Be3Cd2Zn2S7 (R3m)

Be3Cd2Zn2S7 was modelled from Be3Cd2Zn2Se7 (R3m; itself made from ZnSe by substitution) by replacing Se by S.

Structure relaxed by PBEsol in the program VASP. Also run on that structure: r2SCAN (VASP). Relaxed separately: the machine-learned potential MACE-MPA-0+D3(BJ).

Computing times, on virtual CPUs of a shared server
Method | k-points | One run
PBEsol (VASP) | 7×7×7 | 4.6 min on 2 CPUs
r2SCAN (VASP) | 7×7×7 | 19 min on 8 CPUs
MACE-MPA-0+D3(BJ) | n/a | under 1 s on 1 CPU
One run is the wall time to compute the 14-atom cell from scratch, at fixed geometry with those k-points, plus any analysis of its bands, orbitals and charges, which differs between methods.

The formation energy's elemental references include the S8 molecule.

Trigonal, R3m (No. 160, hexagonal axes), with a = 3.703 Å, c = 65.173 Å
Be 3a (0, 0, 0.7119), 3a (0, 0, 0.8580), 3a (0, 0, 0.2890)
Zn 3a (0, 0, 0.0004), 3a (0, 0, 0.4234)
S 3a (0, 0, 0.6801), 3a (0, 0, 0.3880), 3a (0, 0, 0.1033), 3a (0, 0, 0.8263), 3a (0, 0, 0.5340), 3a (0, 0, 0.2573), 3a (0, 0, 0.9651)
Cd 3a (0, 0, 0.1412), 3a (0, 0, 0.5721)

Property | Method and value
Band gap (eV) | PBEsol gives 1.73, r2SCAN gives 2.29
Formation energy (eV/atom) | PBEsol gives −0.778, MACE-MPA-0+D3(BJ) gives −0.826
Volume per atom (Å³) | PBEsol gives 18.43, MACE-MPA-0+D3(BJ) gives 18.44
Bulk modulus (GPa) | MACE-MPA-0+D3(BJ) gives 78
Harmonic-mean electron mass (m_e) | PBEsol gives 0.261
Harmonic-mean hole mass (m_e) | PBEsol gives 0.71

In PBEsol the gap is direct; the valence edge is mainly S p.

At 0 K, MACE-MPA-0+D3(BJ) finds no imaginary vibration in a supercell of 56 atoms.